Relaxed structures: IrCu2Al9

One point defect at a time was put into IrCu2Al9: Cu vacancy; Ir vacancy. The perfect cell has 48 atoms. Its lattice was held, and the atoms relaxed.

IrCu2Al9 (P4/mmm), relaxed in r2SCAN:
{"group": "P4/mmm", "cell": {"a": 3.87, "c": 11.649}, "sites": [["Al", "1c", 0.5, 0.5, 0], ["Al", "2e", 0, 0.5, 0.5], ["Al", "2h", 0.5, 0.5, 0.3303], ["Al", "4i", 0, 0.5, 0.1629], ["Cu", "2g", 0, 0, 0.33], ["Ir", "1a", 0, 0, 0]]}

IrCu2Al9 (P4/mmm), relaxed in PBEsol:
{"group": "P4/mmm", "cell": {"a": 3.871, "c": 11.662}, "sites": [["Al", "1c", 0.5, 0.5, 0], ["Al", "2e", 0, 0.5, 0.5], ["Al", "2h", 0.5, 0.5, 0.3301], ["Al", "4i", 0, 0.5, 0.1629], ["Cu", "2g", 0, 0, 0.3297], ["Ir", "1a", 0, 0, 0]]}

A neutral Cu vacancy in IrCu2Al9 (P4/mmm), 48-atom cell, relaxed in r2SCAN:
{"group": "I4mm", "cell": {"a": 7.741, "c": 23.298}, "sites": [["Al", "8c", 0.2491, 0.2491, 0.6651], ["Al", "8c", 0.2493, 0.2493, 0.835], ["Al", "8c", 0.2495, 0.2495, 0.4998], ["Al", "8d", 0, 0.2481, 0.5807], ["Al", "8d", 0, 0.2486, 0.7504], ["Al", "8d", 0, 0.2503, 0.9189], ["Al", "8d", 0, 0.2507, 0.418], ["Al", "8d", 0, 0.2508, 0.0818], ["Al", "8d", 0, 0.251, 0.25], ["Cu", "2a", 0, 0, 0.3341], ["Cu", "2a", 0, 0, 0.6645], ["Cu", "2a", 0, 0, 0.8376], ["Cu", "4b", 0, 0.5, 0.1655], ["Cu", "4b", 0, 0.5, 0.3336], ["Ir", "2a", 0, 0, 0.0019], ["Ir", "2a", 0, 0, 0.4977], ["Ir", "4b", 0, 0.5, 0.0009]]}

A neutral Cu vacancy in IrCu2Al9 (P4/mmm), 48-atom cell, relaxed in PBEsol:
{"group": "I4mm", "cell": {"a": 7.742, "c": 23.324}, "sites": [["Al", "8c", 0.2494, 0.2494, 0.835], ["Al", "8c", 0.2495, 0.2495, 0.4998], ["Al", "8c", 0.2496, 0.2496, 0.665], ["Al", "8d", 0, 0.2482, 0.5808], ["Al", "8d", 0, 0.2488, 0.7504], ["Al", "8d", 0, 0.2503, 0.9189], ["Al", "8d", 0, 0.2505, 0.0819], ["Al", "8d", 0, 0.2505, 0.2499], ["Al", "8d", 0, 0.2508, 0.418], ["Cu", "2a", 0, 0, 0.3341], ["Cu", "2a", 0, 0, 0.6644], ["Cu", "2a", 0, 0, 0.8378], ["Cu", "4b", 0, 0.5, 0.1656], ["Cu", "4b", 0, 0.5, 0.3335], ["Ir", "2a", 0, 0, 0.0018], ["Ir", "2a", 0, 0, 0.4976], ["Ir", "4b", 0, 0.5, 0.001]]}

A neutral Ir vacancy in IrCu2Al9 (P4/mmm), 48-atom cell, relaxed in r2SCAN:
{"group": "I4/mmm", "cell": {"a": 7.741, "c": 23.298}, "sites": [["Al", "8h", 0.248, 0.248, 0.5], ["Al", "16m", 0.2457, 0.2457, 0.3342], ["Al", "16n", 0, 0.2481, 0.4171], ["Al", "16n", 0, 0.2496, 0.0808], ["Al", "16n", 0, 0.2519, 0.2472], ["Cu", "4e", 0, 0, 0.1609], ["Cu", "4e", 0, 0, 0.3245], ["Cu", "8g", 0, 0.5, 0.1617], ["Ir", "2b", 0, 0, 0.5], ["Ir", "4c", 0, 0.5, 0]]}

A neutral Ir vacancy in IrCu2Al9 (P4/mmm), 48-atom cell, relaxed in PBEsol:
{"group": "I4/mmm", "cell": {"a": 7.742, "c": 23.324}, "sites": [["Al", "8h", 0.2492, 0.2492, 0.5], ["Al", "16m", 0.2442, 0.2442, 0.3342], ["Al", "16n", 0, 0.2484, 0.4175], ["Al", "16n", 0, 0.2491, 0.0809], ["Al", "16n", 0, 0.2522, 0.2464], ["Cu", "4e", 0, 0, 0.1606], ["Cu", "4e", 0, 0, 0.3227], ["Cu", "8g", 0, 0.5, 0.161], ["Ir", "2b", 0, 0, 0.5], ["Ir", "4c", 0, 0.5, 0]]}
